Relaxed structures: Zr3Co3Zn2Hg

The Hg and Zn atoms of Zr3Co3Zn2Hg were arranged in different patterns on the sites that they share. All patterns used one cell of 18 atoms with 6 of these sites, and the atoms and the lattice relaxed.

Zr3Co3Zn2Hg (Amm2), Amm2 order with 33% unlike pairs, spin-polarized, relaxed in r2SCAN:
{"group": "Amm2", "cell": {"a": 3.339, "b": 12.328, "c": 7.012}, "sites": [["Co", "2a", 0, 0, 0.9711], ["Co", "4e", 0.5, 0.1682, 0.5037], ["Hg", "2b", 0.5, 0, 0.2591], ["Zn", "4e", 0.5, 0.1347, 0.875], ["Zr", "2a", 0, 0, 0.6174], ["Zr", "4d", 0, 0.2102, 0.1974]]}

Zr3Co3Zn2Hg (Amm2), Amm2 order with 33% unlike pairs, spin-polarized, relaxed in PBEsol:
{"group": "Amm2", "cell": {"a": 3.333, "b": 12.139, "c": 6.914}, "sites": [["Co", "2a", 0, 0, 0.0279], ["Co", "4e", 0.5, 0.1696, 0.4949], ["Hg", "2b", 0.5, 0, 0.7405], ["Zn", "4e", 0.5, 0.1346, 0.1257], ["Zr", "2a", 0, 0, 0.3846], ["Zr", "4d", 0, 0.2098, 0.8029]]}

Zr3Co3Zn2Hg (Ama2), Pm order with 67% unlike pairs, spin-polarized, relaxed in PBEsol:
{"group": "Ama2", "cell": {"a": 6.683, "b": 11.911, "c": 7.041}, "sites": [["Co", "4a", 0, 0, 0.9779], ["Co", "4b", 0.25, 0.1627, 0.4949], ["Co", "4b", 0.25, 0.3302, 0.0112], ["Hg", "4b", 0.25, 0.3706, 0.6404], ["Zn", "4b", 0.25, 0.0014, 0.7319], ["Zn", "4b", 0.25, 0.1278, 0.1341], ["Zr", "4a", 0, 0, 0.417], ["Zr", "8c", 0.0032, 0.3038, 0.2964]]}

Zr3Co3Zn2Hg (Amm2), Pm order with 50% unlike pairs, spin-polarized, relaxed in r2SCAN:
{"group": "Amm2", "cell": {"a": 6.592, "b": 12.332, "c": 7.152}, "sites": [["Co", "4c", 0.3147, 0, 0.9938], ["Co", "4d", 0, 0.1633, 0.5053], ["Co", "4e", 0.5, 0.1671, 0.4996], ["Hg", "4d", 0, 0.1257, 0.1248], ["Zn", "2a", 0, 0, 0.7492], ["Zn", "2b", 0.5, 0, 0.7103], ["Zn", "4e", 0.5, 0.1429, 0.1458], ["Zr", "4c", 0.2511, 0, 0.4077], ["Zr", "8f", 0.2548, 0.197, 0.7966]]}

Zr3Co3Zn2Hg (Amm2), Pm order with 50% unlike pairs, spin-polarized, relaxed in PBEsol:
{"group": "Amm2", "cell": {"a": 6.64, "b": 11.985, "c": 7.011}, "sites": [["Co", "4c", 0.2123, 0, 0.0136], ["Co", "4d", 0, 0.1678, 0.501], ["Co", "4e", 0.5, 0.1623, 0.4925], ["Hg", "4e", 0.5, 0.1271, 0.8718], ["Zn", "2a", 0, 0, 0.2816], ["Zn", "2b", 0.5, 0, 0.2541], ["Zn", "4d", 0, 0.1355, 0.8575], ["Zr", "4c", 0.2484, 0, 0.5886], ["Zr", "8f", 0.2433, 0.1955, 0.2035]]}

Zr3Co3Zn2Hg (Amm2), Amm2 order with 50% unlike pairs, spin-polarized, relaxed in r2SCAN:
{"group": "Amm2", "cell": {"a": 6.595, "b": 12.331, "c": 7.151}, "sites": [["Co", "4c", 0.1853, 0, 0.0062], ["Co", "4d", 0, 0.1671, 0.5005], ["Co", "4e", 0.5, 0.1633, 0.4947], ["Hg", "4e", 0.5, 0.1257, 0.8753], ["Zn", "2a", 0, 0, 0.2897], ["Zn", "2b", 0.5, 0, 0.2507], ["Zn", "4d", 0, 0.1429, 0.8542], ["Zr", "4c", 0.2489, 0, 0.5922], ["Zr", "8f", 0.2451, 0.197, 0.2034]]}

Zr3Co3Zn2Hg (Amm2), Amm2 order with 50% unlike pairs, spin-polarized, relaxed in PBEsol:
{"group": "Amm2", "cell": {"a": 6.638, "b": 11.988, "c": 7.012}, "sites": [["Co", "4c", 0.2121, 0, 0.0136], ["Co", "4d", 0, 0.1678, 0.501], ["Co", "4e", 0.5, 0.1623, 0.4926], ["Hg", "4e", 0.5, 0.1271, 0.8718], ["Zn", "2a", 0, 0, 0.2816], ["Zn", "2b", 0.5, 0, 0.2542], ["Zn", "4d", 0, 0.1355, 0.8575], ["Zr", "4c", 0.2484, 0, 0.5887], ["Zr", "8f", 0.2434, 0.1955, 0.2035]]}
